Relaxed structures: Hf3Zr2CrN6

A uniaxial stress strained Hf3Zr2CrN6 along [100]. Positive strain is tensile. Indices refer to the conventional cell of the ordered crystal (P2/m). On the tetragonal axes of the simpler crystal in which Cr and Zr aren't told apart, [100] is of the type <101>. The atoms and the rest of the lattice relaxed, so that the only stress is the imposed one.

Hf3Zr2CrN6 (P2/m), +2% uniaxial strain along [100], spin-polarized, relaxed in PBEsol (VASP):
{"group": "P2/m", "cell": {"a": 5.543, "b": 3.147, "c": 7.657, "beta": 90.05}, "sites": [["Cr", "1b", 0, 0.5, 0], ["Hf", "1d", 0.5, 0, 0], ["Hf", "2m", 0.1653, 0, 0.327], ["N", "1f", 0, 0.5, 0.5], ["N", "1g", 0.5, 0, 0.5], ["N", "2m", 0.1548, 0, 0.8472], ["N", "2n", 0.3236, 0.5, 0.1596], ["Zr", "2n", 0.3302, 0.5, 0.6668]]}

Hf3Zr2CrN6 (P2/m), +2% uniaxial strain along [100], other dimensions held, spin-polarized, relaxed in PBEsol (VASP):
{"group": "P2/m", "cell": {"a": 5.543, "b": 3.165, "c": 7.668, "beta": 90.34}, "sites": [["Cr", "1b", 0, 0.5, 0], ["Hf", "1d", 0.5, 0, 0], ["Hf", "2m", 0.1654, 0, 0.6728], ["N", "1f", 0, 0.5, 0.5], ["N", "1g", 0.5, 0, 0.5], ["N", "2m", 0.1549, 0, 0.1529], ["N", "2n", 0.3239, 0.5, 0.8403], ["Zr", "2n", 0.33, 0.5, 0.3332]]}
